MoMnNi2 (Pmmm)

MoMnNi2 was derived from MoFePt2 (Pmmm; itself made from PtMn by substitution) by replacing Pt by Ni, then replacing Fe by Mn.

How was it computed?
Structure relaxed by PBEsol in the program VASP. Relaxed separately: the machine-learned potential MACE-MPA-0.

Computing times, on virtual CPUs of a shared Intel Xeon server
Method | k-points | One run
PBEsol (VASP) | 15×10×4 | 3 min on 8 CPUs
MACE-MPA-0 | n/a | under 1 s on 1 CPU
One run is the wall time to compute the 8-atom cell from scratch, at fixed geometry with those k-points, plus any analysis of its bands, orbitals and charges, which differs between methods.

The formation energy's elemental references include antiferromagnetic fcc Mn. The density of states is a broadened average over interpolated bands, and can be 20% or more from the value at the Fermi level itself. Bulk MoMnNi2 was computed with one antiparallel order, which can lower its symmetry. At its relaxed geometry under PBEsol, the parallel order ends about 30 meV per magnetic atom lower, so the moment, gap and stability given are not the ground state's.

What does the calculation predict?
Property | Method and value
Formation energy (eV/atom) | PBEsol gives 0.001, MACE-MPA-0 gives −0.012
Volume per atom (Å³) | PBEsol gives 11.84, MACE-MPA-0 gives 12.46
Bulk modulus (GPa) | MACE-MPA-0 gives 172
Density of states within 0.4 eV of E_F (states/eV per atom) | PBEsol gives 0.97

It has no band gap in PBEsol, and the states at the Fermi level are mainly Ni d and Mn d.

What is known of its stability?
At 0 K, MACE-MPA-0 finds no imaginary vibration in a supercell of 64 atoms.

Where are the atoms?
The crystal is orthorhombic (Pmmm). Its 8-atom cell in fractional coordinates:
a, b, c = 2.562, 3.701, 9.986 Å; α, β, γ = 90°, 90°, 90°
Mn 0 0 0
Mn 0 0 0.5
Mo 0 0 0.25
Mo 0 0 0.75
Ni 0.5 0.5 0.1215
Ni 0.5 0.5 0.3785
Ni 0.5 0.5 0.6215
Ni 0.5 0.5 0.8785